Ta4Te5S3 (Pm)

Ta4Te5S3 was built from TaS2 (R3m) by replacing 62.5% of the S by Te in an ordered pattern.

How was it computed?
rev-vdW-DF2: plane-wave DFT (Quantum ESPRESSO), gave the structure

Computing times, on virtual CPUs of a shared Intel Xeon server
Method | k-points | One run
rev-vdW-DF2 (Quantum ESPRESSO) | 9×5×3 | 7.1 min on 8 CPUs
r2SCAN+D3(BJ) (VASP) | 9×5×3 | not given
OFR2 (VASP) | 9×5×3 | not given
One run is the wall time to compute the 12-atom cell from scratch, at fixed geometry with those k-points, plus any analysis of its bands, orbitals and charges, which differs between methods.

The formation energy's elemental references include the S8 molecule. The density of states is a broadened average over interpolated bands, and can be 20% or more from the value at the Fermi level itself.

What does the calculation predict?
Property | rev-vdW-DF2
Formation energy (eV/atom) | −0.652
Volume per atom (Å³) | 24.04
Density of states within 0.4 eV of E_F (states/eV per atom) | 0.58

It has no band gap in rev-vdW-DF2, and the states at the Fermi level are mainly Ta d.

What is known of its stability?
Its rev-vdW-DF2 energy of mixing from TaS2 and TaTe2 in the R3m structure is +5 meV/atom.

Where are the atoms?
The crystal is monoclinic (Pm). Its primitive cell in POSCAR format:
Ta4Te5S3
1.0
-1.7728 -3.0706 0
-5.2593 3.0364 0.1439
2.0077 -1.1592 -13.451
Te S Ta
5 3 4
Direct
0 0.31 0.8667
0.5 0.7981 0.8685
0 0.4086 0.3463
0.5 0.0322 0.6369
0 0.763 0.1527
0.5 0.9254 0.3916
0 0.5198 0.6017
0.5 0.2361 0.1149
0 0.0402 0.0078
0.5 0.5219 0.0133
0 0.1457 0.4937
0.5 0.6284 0.494